Crystal record: MgZnGa (C2/m)

The starting structure is a calculated one from the Alexandria database (agm005595606).

How was it computed?
Our DFT code relaxed the cell in r2SCAN, with our DFT code's soft PAW datasets, plane waves to 500 eV, Gaussian smearing of 0.1 eV. A copy was also relaxed with PBEsol (our DFT code) and the machine-learned potential PET-MAD-S 1.6.

Computing times, on virtual CPUs of a shared Intel Xeon server
Method | k-points | One run
r2SCAN (our DFT code) | 10×10×8 | 97 s on 2 CPUs
r2SCAN (VASP) | 10×10×8 | not given
PBEsol (our DFT code) | 10×10×8 | 1.8 min on 1 CPU
r2SCAN+SOC (our DFT code) | 10×10×8 | 2.9 min on 2 CPUs
HSE06 (our DFT code) | 10×10×8 | 90 s on 8 CPUs
PET-MAD-S 1.6 | n/a | under 1 s on 1 CPU
One run is the wall time to compute the 6-atom cell from scratch, at fixed geometry with those k-points, plus any analysis of its bands, orbitals and charges, which differs between methods.

The density of states is a broadened average over interpolated bands, and can be 20% or more from the value at the Fermi level itself.

Where are the atoms?
The crystal is monoclinic (C2/m). Its primitive cell in extended XYZ format, in Å:
6
Lattice="-0.7738 2.1198 -4.8741 -0.7738 -2.1198 -4.8741 -4.2848 0 4.9603" pbc="T T T"
Mg -2.359 0 -8.28
Mg -3.474 0 3.492
Zn -3.664 0 -3.396
Zn -2.168 0 -1.392
Ga -1.912 0 -5.434
Ga -3.92 0 0.646

What does the calculation predict?
Formation energy (eV/atom): r2SCAN gives −0.117, PBEsol gives −0.119, PET-MAD-S 1.6 gives −0.140
Volume per atom (Å³): r2SCAN gives 17.47, PBEsol gives 17.36, PET-MAD-S 1.6 gives 17.52
Bulk modulus (GPa): PBEsol gives 62, PET-MAD-S 1.6 gives 63
Density of states at E_F (states/eV per atom): r2SCAN gives 0.27, PBEsol gives 0.31
Shear modulus (GPa): PBEsol gives 18, PET-MAD-S 1.6 gives 20
Debye temperature from elasticity (K): PBEsol gives 245, PET-MAD-S 1.6 gives 256
Highest phonon at Γ (cm⁻¹): PBEsol gives 230, PET-MAD-S 1.6 gives 233

It has no band gap in r2SCAN. It has none in HSE06 either.

What is known of its stability?
At 0 K, PBEsol finds no imaginary vibration at the zone centre.